Magnetic moments of NaGd3F10 (Fm-3m)

The starting structure is that of KLu3F10 (Fm-3m), with Lu replaced by Gd, and K replaced by Na.

VASP relaxed the atoms and the lattice in PBE+U, with PBE PAW potentials (F, Na_pv, Gd), a 520 eV cutoff, Gaussian smearing of 0.05 eV, U = 6 eV on Gd f and 3×3×3 k-points along the computed cell's own vectors. The spins are collinear and spin–orbit coupling is left out, so no moment has an orbital part. An atom's moment is the part within a sphere round it, so the atoms' moments needn't add up to the cell's. In a test, a search of spin orders like the one below ended with antiparallel spins for three in four known antiferromagnets, and with parallel ones for seven in eight ferromagnets.

Computing times, on virtual CPUs of a shared server
Method | k-points | Work | Runs | Total CPU time
PBE+U (VASP) | 3×3×3 | 1 cell of 28 atoms, relaxed | 4 | 10 h
A total includes any relaxation, mostly from another method's geometry, and further runs for band edges, spin states, other properties or references, whose cells and meshes can differ.

A machine-learned potential finds that the relaxed structure, once disturbed, distorts and gains about 8 meV per atom or more. The PBE+U formation energy is against the pure elements, each relaxed by the same method. It includes the fitted corrections of Wang et al. (2021) that the Materials Project uses: −0.462 eV for each F. In a test on known compounds, such values lay typically 0.05 eV per atom from measured enthalpies, and over 0.18 in one case of ten. It doesn't show whether the crystal is stable against other compounds.

Property | Method and value
Net spin moment of the 28-atom cell | PBE+U gives 42.00 μB
Formation energy | PBE+U gives −4.186 eV/atom
Volume | PBE+U gives 14.81 Å³ per atom

In PBE+U the state given has parallel spins, and a gap at the computed k-points. Its spins started with sizes of 7 μB on Gd. The crystal was first relaxed from a start with parallel spins, and two other patterns of signs were then tried at that geometry. The first state is the one given. The nearest other had antiparallel spins that cancel, and lay within 1 meV per atom of Gd of it, above or below. So small a difference leaves the true order open. The relaxation kept the symmetry of the atoms and their starting spins. Any distortions of under 0.02 Å were then averaged out.

The crystal is cubic, Fm-3m (No. 225), with a = 11.839 Å. These and the sites are of the conventional cell, and the computed one has 28 atoms.

Element | Site | Position | Spin moment in PBE+U (μB)
F | 48i | 0, 0.1656, 0.3344 | −0.01
F | 32f | 0.1139, 0.1139, 0.1139 | −0.01
Na | 8c | 1/4, 1/4, 1/4 | 0.00
Gd | 24e | 0, 0, 0.2405 | 6.84